Relaxed structures: Mg3Cd3S5Se

One point defect at a time was put into Mg3Cd3S5Se: Mg vacancy (next to 1 S and 3 Se); Se-on-S antisite (site 2 of 5). The perfect cell has 36 atoms. Its lattice was held, and the atoms relaxed.

A neutral Mg vacancy (next to 1 S and 3 Se) in Mg3Cd3S5Se (P3m1), 36-atom cell, spin-polarized, relaxed in PBE (VASP):
{"group": "P31m", "cell": {"a": 7.202, "c": 20.193}, "sites": [["Cd", "1a", 0, 0, 0.161], ["Cd", "1a", 0, 0, 0.503], ["Cd", "2b", "1/3", "2/3", 0.1609], ["Cd", "2b", "1/3", "2/3", 0.5043], ["Cd", "3c", 0, 0.6666, 0.3322], ["Mg", "2b", "1/3", "2/3", 0.8402], ["Mg", "3c", 0, 0.6681, 0.9945], ["Mg", "3c", 0, 0.669, 0.6667], ["S", "1a", 0, 0, 0.289], ["S", "1a", 0, 0, 0.63], ["S", "1a", 0, 0, 0.9641], ["S", "2b", "1/3", "2/3", 0.2888], ["S", "2b", "1/3", "2/3", 0.632], ["S", "2b", "1/3", "2/3", 0.9614], ["S", "3c", 0, 0.6657, 0.4599], ["S", "3c", 0, 0.6667, 0.1179], ["Se", "3c", 0, 0.6772, 0.7956]]}

A neutral Se-on-S antisite (site 2 of 5) in Mg3Cd3S5Se (P3m1), 36-atom cell, relaxed in PBE (VASP):
{"group": "P31m", "cell": {"a": 7.202, "c": 20.193}, "sites": [["Cd", "1a", 0, 0, 0.3318], ["Cd", "2b", "1/3", "2/3", 0.3348], ["Cd", "3c", 0, 0.3317, 0.5042], ["Cd", "3c", 0, 0.3434, 0.164], ["Mg", "1a", 0, 0, 0.6664], ["Mg", "1a", 0, 0, 0.9903], ["Mg", "2b", "1/3", "2/3", 0.665], ["Mg", "2b", "1/3", "2/3", 0.9956], ["Mg", "3c", 0, 0.3351, 0.8378], ["S", "1a", 0, 0, 0.4597], ["S", "2b", "1/3", "2/3", 0.1179], ["S", "2b", "1/3", "2/3", 0.4618], ["S", "3c", 0, 0.3325, 0.6314], ["S", "3c", 0, 0.3355, 0.2911], ["S", "3c", 0, 0.3356, 0.9594], ["Se", "1a", 0, 0, 0.1182], ["Se", "1a", 0, 0, 0.795], ["Se", "2b", "1/3", "2/3", 0.7933]]}
